Crystal record: Ba3RuTi2O9 (P4/mmm)

Ba3RuTi2O9 was derived from Ba3TaTi2O9 (P4/mmm; itself made from BaTiO3 by substitution) by replacing Ta by Ru.

We optimised the atoms and lattice with plane-wave PBE in VASP, keeping the symmetry. We then ran LAK (VASP) on the result. For comparison we relaxed it with the machine-learned potential SevenNet-0.

Computing times, on virtual CPUs of a shared server
Method | k-points | One run
PBE (VASP) | 8×8×3 | 2.6 min on 8 CPUs
LAK (VASP) | 8×8×3 | 10 min on 8 CPUs
SevenNet-0 | n/a | under 1 s on 1 CPU
One run is the wall time to compute the 15-atom cell from scratch, at fixed geometry with those k-points, plus any analysis of its bands, orbitals and charges, which differs between methods.

The density of states is a broadened average over interpolated bands, and can be 20% or more from the value at the Fermi level itself. PBE often misses the gap of magnetic compounds like this one. The spins were started parallel, and another order may lie lower.

The crystal is tetragonal (P4/mmm). Its primitive cell in fractional coordinates:
a, b, c = 4.013, 4.013, 12.107 Å; α, β, γ = 90°, 90°, 90°
O 0.5 0 0.8339
O 0 0.5 0.8339
O 0 0 0
O 0.5 0 0.1661
O 0 0.5 0.1661
O 0 0 0.3305
O 0.5 0 0.5
O 0 0.5 0.5
O 0 0 0.6695
Ti 0 0 0.8337
Ti 0 0 0.1663
Ba 0.5 0.5 0
Ba 0.5 0.5 0.3316
Ba 0.5 0.5 0.6684
Ru 0 0 0.5

Method | Formation energy (eV/atom) | Spin moment per atom (μB) | Volume per atom (Å³) | Density of states within 0.4 eV of E_F (states/eV per atom)
PBE | −2.683 | 0.04 | 13.00 | 0.24
SevenNet-0 | −2.680 | n/a | 13.23 | n/a
LAK | n/a | 0.14 | n/a | 0.10

It has no band gap in PBE, and the states at the Fermi level are mainly Ru d and O p. With 11×11×4 k-points in place of 8×8×3, PBE gives a spin moment per atom of 0.08 μB and a density of states within 0.4 eV of E_F of 0.21 states/eV per atom.

At 0 K, SevenNet-0 finds it unstable, with imaginary vibration at the zone centre (down to 209i cm⁻¹).